Relaxed structures: Li2CdSiS4

A uniaxial stress strained Li2CdSiS4 along [001]. Positive strain is tensile. The atoms and the rest of the lattice relaxed, so that the only stress is the imposed one.

Li2CdSiS4 (I-4), -1% uniaxial strain along [001], relaxed in PBE:
{"group": "I-4", "cell": {"a": 5.674, "c": 10.548}, "sites": [["Cd", "2a", 0, 0, 0], ["Li", "2b", 0, 0, 0.5], ["Li", "2d", 0, 0.5, 0.75], ["S", "8g", 0.2123, 0.7329, 0.363], ["Si", "2c", 0, 0.5, 0.25]]}

Li2CdSiS4 (I-4), -2% uniaxial strain along [001], relaxed in PBE:
{"group": "I-4", "cell": {"a": 5.698, "c": 10.442}, "sites": [["Cd", "2a", 0, 0, 0], ["Li", "2b", 0, 0, 0.5], ["Li", "2d", 0, 0.5, 0.75], ["S", "8g", 0.212, 0.7326, 0.3633], ["Si", "2c", 0, 0.5, 0.25]]}

Li2CdSiS4 (I-4), -3% uniaxial strain along [001], relaxed in PBE:
{"group": "I-4", "cell": {"a": 5.722, "c": 10.335}, "sites": [["Cd", "2a", 0, 0, 0], ["Li", "2b", 0, 0, 0.5], ["Li", "2d", 0, 0.5, 0.75], ["S", "8g", 0.2117, 0.7323, 0.3636], ["Si", "2c", 0, 0.5, 0.25]]}

Li2CdSiS4 (I-4), -3% uniaxial strain along [001], other dimensions held, relaxed in PBE:
{"group": "I-4", "cell": {"a": 5.65, "c": 10.335}, "sites": [["Cd", "2a", 0, 0, 0], ["Li", "2b", 0, 0, 0.5], ["Li", "2d", 0, 0.5, 0.75], ["S", "8g", 0.2123, 0.7357, 0.3634], ["Si", "2c", 0, 0.5, 0.25]]}
